Relaxed structures: Ta3Pd

In Ta3Pd, every Pd atom was replaced by Ni or Ag. Each began in the structure of Ta3Pd, and the atoms and the lattice relaxed within its symmetry.

Ta3Pd (Pm-3n), relaxed in PBEsol (our DFT code):
{"group": "Pm-3n", "cell": {"a": 5.134}, "sites": [["Pd", "2a", 0, 0, 0], ["Ta", "6c", 0, 0.5, 0.25]]}

Ta3Pd (Pm-3n), relaxed in AM05 (VASP):
{"group": "Pm-3n", "cell": {"a": 5.128}, "sites": [["Pd", "2a", 0, 0, 0], ["Ta", "6c", 0, 0.5, 0.25]]}

Ta3Pd (Pm-3n), relaxed in MS-B86bl (VASP):
{"group": "Pm-3n", "cell": {"a": 5.147}, "sites": [["Pd", "2a", 0, 0, 0], ["Ta", "6c", 0, 0.5, 0.25]]}

Ta3Pd (Pm-3n), relaxed in r2SCAN+rVV10 (our DFT code):
{"group": "Pm-3n", "cell": {"a": 5.149}, "sites": [["Pd", "2a", 0, 0, 0], ["Ta", "6c", 0, 0.5, 0.25]]}

Ta3Pd (Pm-3n), relaxed in HSE06 (our DFT code):
{"group": "Pm-3n", "cell": {"a": 5.163}, "sites": [["Pd", "2a", 0, 0, 0], ["Ta", "6c", 0, 0.5, 0.25]]}

Ta3Ni (Pm-3n), relaxed in MS-B86bl (VASP):
{"group": "Pm-3n", "cell": {"a": 5.05}, "sites": [["Ni", "2a", 0, 0, 0], ["Ta", "6c", 0, 0.5, 0.25]]}

Ta3Ni (Pm-3n), relaxed in r2SCAN+rVV10 (our DFT code):
{"group": "Pm-3n", "cell": {"a": 5.049}, "sites": [["Ni", "2a", 0, 0, 0], ["Ta", "6c", 0, 0.5, 0.25]]}

Ta3Ag (Pm-3n), relaxed in r2SCAN (our DFT code):
{"group": "Pm-3n", "cell": {"a": 5.214}, "sites": [["Ag", "2a", 0, 0, 0], ["Ta", "6c", 0, 0.5, 0.25]]}

Ta3Ag (Pm-3n), relaxed in AM05 (VASP):
{"group": "Pm-3n", "cell": {"a": 5.174}, "sites": [["Ag", "2a", 0, 0, 0], ["Ta", "6c", 0, 0.5, 0.25]]}

Ta3Ag (Pm-3n), relaxed in MS-B86bl (VASP):
{"group": "Pm-3n", "cell": {"a": 5.195}, "sites": [["Ag", "2a", 0, 0, 0], ["Ta", "6c", 0, 0.5, 0.25]]}

Ta3Ag (Pm-3n), relaxed in r2SCAN+rVV10 (our DFT code):
{"group": "Pm-3n", "cell": {"a": 5.197}, "sites": [["Ag", "2a", 0, 0, 0], ["Ta", "6c", 0, 0.5, 0.25]]}

Ta3Ni (Pm-3n), held on the lattice of Ta3Pd, spin-polarized, relaxed in r2SCAN (our DFT code):
{"group": "Pm-3n", "cell": {"a": 5.165}, "sites": [["Ni", "2a", 0, 0, 0], ["Ta", "6c", 0, 0.5, 0.25]]}

Ta3Ni (Pm-3n), held on the lattice of Ta3Pd, spin-polarized, relaxed in PBEsol (our DFT code):
{"group": "Pm-3n", "cell": {"a": 5.134}, "sites": [["Ni", "2a", 0, 0, 0], ["Ta", "6c", 0, 0.5, 0.25]]}

Ta3Ni (Pm-3n), held on the lattice of Ta3Pd, spin-polarized, relaxed in AM05 (VASP):
{"group": "Pm-3n", "cell": {"a": 5.128}, "sites": [["Ni", "2a", 0, 0, 0], ["Ta", "6c", 0, 0.5, 0.25]]}

Ta3Ni (Pm-3n), held on the lattice of Ta3Pd, spin-polarized, relaxed in MS-B86bl (VASP):
{"group": "Pm-3n", "cell": {"a": 5.147}, "sites": [["Ni", "2a", 0, 0, 0], ["Ta", "6c", 0, 0.5, 0.25]]}

Ta3Ni (Pm-3n), held on the lattice of Ta3Pd, spin-polarized, relaxed in r2SCAN+rVV10 (our DFT code):
{"group": "Pm-3n", "cell": {"a": 5.149}, "sites": [["Ni", "2a", 0, 0, 0], ["Ta", "6c", 0, 0.5, 0.25]]}
